Computed properties of ScBiFe2O6 (R3)

The starting structure is that of BiFeO3 (R3c), with 1/2 of the Bi replaced by Sc in one ordered arrangement.

We optimised the atoms and lattice with plane-wave PBEsol in VASP, keeping the symmetry. We then ran r2SCAN+rVV10 (VASP) on the result. For comparison we relaxed it with the machine-learned potential MACE-MPA-0.

Computing times, on virtual CPUs of a shared server
Method | k-points | One run
PBEsol (VASP) | 7×7×7 | 2.7 min on 6 CPUs
r2SCAN+rVV10 (VASP) | 7×7×7 | 7.4 min on 6 CPUs
MACE-MPA-0 | n/a | under 1 s on 1 CPU
One run is the wall time to compute the 10-atom cell from scratch, at fixed geometry with those k-points, plus any analysis of its bands, orbitals and charges, which differs between methods.

The density of states is a broadened average over interpolated bands, and can be 20% or more from the value at the Fermi level itself. PBEsol often misses the gap of magnetic compounds like this one. Bulk ScBiFe2O6 was computed with parallel spins. At its relaxed geometry under PBEsol, one antiparallel start ends within 15 meV per magnetic atom, so the true order is left open.

The crystal is trigonal (R3). Its primitive cell in extended XYZ format, in Å:
10
Lattice="2.6384 1.5233 4.5325 -2.6384 1.5233 4.5325 0 -3.0465 4.5325" pbc="T T T"
O -2.259 0.031 6.137
O 1.157 1.941 6.137
O 1.103 -1.972 6.137
O -0.926 1.254 8.493
O 1.549 0.175 8.493
O -0.623 -1.429 8.493
Sc 0 0 0.088
Fe 0 0 3.001
Fe 0 0 9.658
Bi 0 0 6.641

Property | Method and value
Formation energy (eV/atom) | PBEsol gives −1.809
Spin moment per atom (μB) | PBEsol gives 0.60, r2SCAN+rVV10 gives 0.70
Volume per atom (Å³) | PBEsol gives 10.93, MACE-MPA-0 gives 12.26
Bulk modulus (GPa) | MACE-MPA-0 gives 132
Density of states at E_F (states/eV per atom) | PBEsol gives 0.58, r2SCAN+rVV10 gives 0.68

It has no band gap in PBEsol, and the states at the Fermi level are mainly Fe d.

At 0 K, MACE-MPA-0 finds no imaginary vibration in a supercell of 80 atoms.